Relaxed structures: BiSb3Se2Te4

Hydrostatic pressure was applied to BiSb3Se2Te4. The atoms and the lattice relaxed at each pressure.

BiSb3Se2Te4 (Imm2), at 0.5 GPa, relaxed in r2SCAN (VASP):
{"group": "Imm2", "cell": {"a": 4.244, "b": 6.365, "c": 22.408}, "sites": [["Bi", "2b", 0, 0.5, 0.0916], ["Sb", "2b", 0, 0.5, 0.3102], ["Sb", "2b", 0, 0.5, 0.6923], ["Sb", "2b", 0, 0.5, 0.9046], ["Se", "2a", 0, 0, 0.4972], ["Se", "2b", 0, 0.5, 0.5007], ["Te", "2a", 0, 0, 0.0992], ["Te", "2a", 0, 0, 0.3085], ["Te", "2a", 0, 0, 0.6931], ["Te", "2a", 0, 0, 0.9024]]}

BiSb3Se2Te4 (Imm2), at 0.5 GPa, relaxed in PBEsol (VASP):
{"group": "Imm2", "cell": {"a": 4.214, "b": 6.247, "c": 22.015}, "sites": [["Bi", "2b", 0, 0.5, 0.0922], ["Sb", "2b", 0, 0.5, 0.3072], ["Sb", "2b", 0, 0.5, 0.695], ["Sb", "2b", 0, 0.5, 0.905], ["Se", "2a", 0, 0, 0.4968], ["Se", "2b", 0, 0.5, 0.5002], ["Te", "2a", 0, 0, 0.0981], ["Te", "2a", 0, 0, 0.3049], ["Te", "2a", 0, 0, 0.6971], ["Te", "2a", 0, 0, 0.9034]]}

BiSb3Se2Te4 (Imm2), at 1 GPa, relaxed in r2SCAN (VASP):
{"group": "Imm2", "cell": {"a": 4.254, "b": 6.334, "c": 22.193}, "sites": [["Bi", "2b", 0, 0.5, 0.0916], ["Sb", "2b", 0, 0.5, 0.3093], ["Sb", "2b", 0, 0.5, 0.6932], ["Sb", "2b", 0, 0.5, 0.9047], ["Se", "2a", 0, 0, 0.4971], ["Se", "2b", 0, 0.5, 0.5007], ["Te", "2a", 0, 0, 0.0993], ["Te", "2a", 0, 0, 0.3075], ["Te", "2a", 0, 0, 0.6942], ["Te", "2a", 0, 0, 0.9024]]}

BiSb3Se2Te4 (Imm2), at 1 GPa, relaxed in PBEsol (VASP):
{"group": "Imm2", "cell": {"a": 4.201, "b": 6.228, "c": 21.964}, "sites": [["Bi", "2b", 0, 0.5, 0.0922], ["Sb", "2b", 0, 0.5, 0.3071], ["Sb", "2b", 0, 0.5, 0.6953], ["Sb", "2b", 0, 0.5, 0.905], ["Se", "2a", 0, 0, 0.4967], ["Se", "2b", 0, 0.5, 0.5002], ["Te", "2a", 0, 0, 0.0981], ["Te", "2a", 0, 0, 0.3046], ["Te", "2a", 0, 0, 0.6973], ["Te", "2a", 0, 0, 0.9036]]}

BiSb3Se2Te4 (Imm2), at 1.5 GPa, relaxed in r2SCAN (VASP):
{"group": "Imm2", "cell": {"a": 4.249, "b": 6.31, "c": 22.081}, "sites": [["Bi", "2b", 0, 0.5, 0.0916], ["Sb", "2b", 0, 0.5, 0.3088], ["Sb", "2b", 0, 0.5, 0.6938], ["Sb", "2b", 0, 0.5, 0.9047], ["Se", "2a", 0, 0, 0.497], ["Se", "2b", 0, 0.5, 0.5006], ["Te", "2a", 0, 0, 0.0992], ["Te", "2a", 0, 0, 0.3069], ["Te", "2a", 0, 0, 0.6948], ["Te", "2a", 0, 0, 0.9025]]}

BiSb3Se2Te4 (Imm2), at 1.5 GPa, relaxed in PBEsol (VASP):
{"group": "Imm2", "cell": {"a": 4.185, "b": 6.21, "c": 21.933}, "sites": [["Bi", "2b", 0, 0.5, 0.0922], ["Sb", "2b", 0, 0.5, 0.307], ["Sb", "2b", 0, 0.5, 0.6954], ["Sb", "2b", 0, 0.5, 0.9049], ["Se", "2a", 0, 0, 0.4967], ["Se", "2b", 0, 0.5, 0.5002], ["Te", "2a", 0, 0, 0.098], ["Te", "2a", 0, 0, 0.3044], ["Te", "2a", 0, 0, 0.6976], ["Te", "2a", 0, 0, 0.9037]]}
